Relaxed structures: NbMnPd2

In NbMnPd2, one Nb atom in 8 was replaced by V or Mo. All runs used one cell of 32 atoms, in which the atoms and the lattice relaxed.

NbMnPd2 (P4/mmm), spin-polarized, relaxed in r2SCAN:
{"group": "P4/mmm", "cell": {"a": 3.917, "c": 3.962}, "sites": [["Mn", "1c", 0.5, 0.5, 0], ["Nb", "1a", 0, 0, 0], ["Pd", "2e", 0, 0.5, 0.5]]}

NbMnPd2 (P4/mmm), spin-polarized, relaxed in PBEsol:
{"group": "P4/mmm", "cell": {"a": 3.818, "c": 3.959}, "sites": [["Mn", "1c", 0.5, 0.5, 0], ["Nb", "1a", 0, 0, 0], ["Pd", "2e", 0, 0.5, 0.5]]}

NbMnPd2 (P4/mmm), spin-polarized, relaxed in r2SCAN+rVV10:
{"group": "P4/mmm", "cell": {"a": 3.897, "c": 3.953}, "sites": [["Mn", "1c", 0.5, 0.5, 0], ["Nb", "1a", 0, 0, 0], ["Pd", "2e", 0, 0.5, 0.5]]}

V substituting for Nb in NbMnPd2 (P4/mmm), 1 in 8, spin-polarized, relaxed in r2SCAN (doubtful):
{"group": "I4/mmm", "cell": {"a": 11.082, "c": 7.882}, "sites": [["Mn", "8i", 0, 0.2475, 0], ["Mn", "8j", 0, 0.2497, 0.5], ["Nb", "2b", 0, 0, 0.5], ["Nb", "4c", 0, 0.5, 0], ["Nb", "8h", 0.248, 0.248, 0.5], ["Pd", "16k", 0.1251, 0.3749, 0.25], ["Pd", "16m", 0.1244, 0.1244, 0.2486], ["V", "2a", 0, 0, 0]]}

V substituting for Nb in NbMnPd2 (P4/mmm), 1 in 8, spin-polarized, relaxed in PBEsol (doubtful):
{"group": "I4/mmm", "cell": {"a": 10.795, "c": 7.88}, "sites": [["Mn", "8i", 0, 0.2471, 0], ["Mn", "8j", 0, 0.2497, 0.5], ["Nb", "2b", 0, 0, 0.5], ["Nb", "4c", 0, 0.5, 0], ["Nb", "8h", 0.2474, 0.2474, 0.5], ["Pd", "16k", 0.1251, 0.3749, 0.25], ["Pd", "16m", 0.1242, 0.1242, 0.2472], ["V", "2a", 0, 0, 0]]}

V substituting for Nb in NbMnPd2 (P4/mmm), 1 in 8, spin-polarized, relaxed in r2SCAN+rVV10 (doubtful):
{"group": "I4/mmm", "cell": {"a": 11.045, "c": 7.851}, "sites": [["Mn", "8i", 0, 0.253, 0], ["Mn", "8j", 0, 0.249, 0.5], ["Nb", "2b", 0, 0, 0.5], ["Nb", "4c", 0, 0.5, 0], ["Nb", "8h", 0.2474, 0.2474, 0.5], ["Pd", "16k", 0.1253, 0.3747, 0.25], ["Pd", "16m", 0.124, 0.124, 0.2455], ["V", "2a", 0, 0, 0]]}

Mo substituting for Nb in NbMnPd2 (P4/mmm), 1 in 8, spin-polarized, relaxed in r2SCAN (doubtful):
{"group": "I4/mmm", "cell": {"a": 11.082, "c": 7.909}, "sites": [["Mn", "8i", 0, 0.2468, 0], ["Mn", "8j", 0, 0.2499, 0.5], ["Mo", "2a", 0, 0, 0], ["Nb", "2b", 0, 0, 0.5], ["Nb", "4c", 0, 0.5, 0], ["Nb", "8h", 0.2485, 0.2485, 0.5], ["Pd", "16k", 0.1249, 0.3751, 0.25], ["Pd", "16m", 0.1249, 0.1249, 0.25]]}

Mo substituting for Nb in NbMnPd2 (P4/mmm), 1 in 8, spin-polarized, relaxed in PBEsol (doubtful):
{"group": "I4/mmm", "cell": {"a": 10.776, "c": 7.922}, "sites": [["Mn", "8i", 0, 0.2453, 0], ["Mn", "8j", 0, 0.25, 0.5], ["Mo", "2a", 0, 0, 0], ["Nb", "2b", 0, 0, 0.5], ["Nb", "4c", 0, 0.5, 0], ["Nb", "8h", 0.2487, 0.2487, 0.5], ["Pd", "16k", 0.125, 0.375, 0.25], ["Pd", "16m", 0.1246, 0.1246, 0.2494]]}

Mo substituting for Nb in NbMnPd2 (P4/mmm), 1 in 8, spin-polarized, relaxed in r2SCAN+rVV10 (doubtful):
{"group": "I4/mmm", "cell": {"a": 11.021, "c": 7.893}, "sites": [["Mn", "8i", 0, 0.2468, 0], ["Mn", "8j", 0, 0.2499, 0.5], ["Mo", "2a", 0, 0, 0], ["Nb", "2b", 0, 0, 0.5], ["Nb", "4c", 0, 0.5, 0], ["Nb", "8h", 0.2486, 0.2486, 0.5], ["Pd", "16k", 0.1249, 0.3751, 0.25], ["Pd", "16m", 0.1248, 0.1248, 0.2499]]}
